Trigonal Pd2NiSi2 from first principles

This crystal was derived from Pt2NiSi2 (P3m1; itself made from Pt2Si3 by substitution) by replacing Pt by Pd.

The geometry is from r2SCAN (VASP, 450 eV cutoff) under symmetry constraints. Values from PBEsol (VASP), the machine-learned potential PET-OMat-S and GAM (VASP) follow a separate relaxation.

Computing times, on virtual CPUs of a shared Intel Xeon server
Method | k-points | One run
r2SCAN (VASP) | 9×9×3 | not given
r2SCAN (GPAW) | 9×9×3 | 5.4 min on 8 CPUs
PBEsol (VASP) | 9×9×3 | not given
GAM (VASP) | 9×9×3 | not given
PET-OMat-S | n/a | under 1 s on 1 CPU
PBEsol+DMFT (w2dynamics) | 10×10×2 | not given
One run is the wall time to compute the 10-atom cell from scratch, at fixed geometry with those k-points, plus any analysis of its bands, orbitals and charges, which differs between methods. DMFT's k-points and times are for primitive cells, which can have fewer atoms, and one run covers its bands and all the iterations of its loop.

A machine-learned potential finds that this structure, once disturbed, distorts and gains at least 167 meV per atom. The properties listed below are for a state with no moment on Ni. GAM is a nonseparable gradient functional of the Minnesota family, made for molecules, including those with transition metals. The density of states is a broadened average over interpolated bands, and can be 20% or more from the value at the Fermi level itself.

The crystal is trigonal (P3m1). Its primitive cell in extended XYZ format, in Å:
10
Lattice="3.6923 0 0 -1.8461 3.1976 0 0 0 12.9642" pbc="T T T"
Si 1.846 1.066 6.882
Si 0 0 0.758
Si 1.846 1.066 12.315
Si 0 2.132 9.736
Ni 0 0 5.968
Ni 0 2.132 3.198
Pd 1.846 1.066 4.503
Pd 0 0 11.19
Pd 0 0 8.495
Pd 1.846 1.066 1.776

Method | Formation energy (eV/atom) | Volume per atom (Å³) | Density of states at E_F (states/eV per atom)
r2SCAN | −0.093 | 15.31 | 0.61
PBEsol | −0.160 | 15.06 | 0.65
PET-OMat-S | −0.137 | 15.57 | n/a
GAM | −0.008 | 15.47 | 0.82

It has no band gap in r2SCAN, and the states at the Fermi level are mainly Ni d and Pd d. Dynamical mean-field theory (PBEsol+DMFT in w2dynamics; U = 8.5 eV and J = 0.93 eV on Ni d; U = 5.1 eV and J = 0.7 eV on Pd d) describes the paramagnet at 600 K. Such results depend on U and J. The paramagnet is a Fermi liquid. It has a mass enhancement of 1.7 and no large unscreened d moment.

At 0 K, PET-OMat-S finds almost no stiffness against one strain.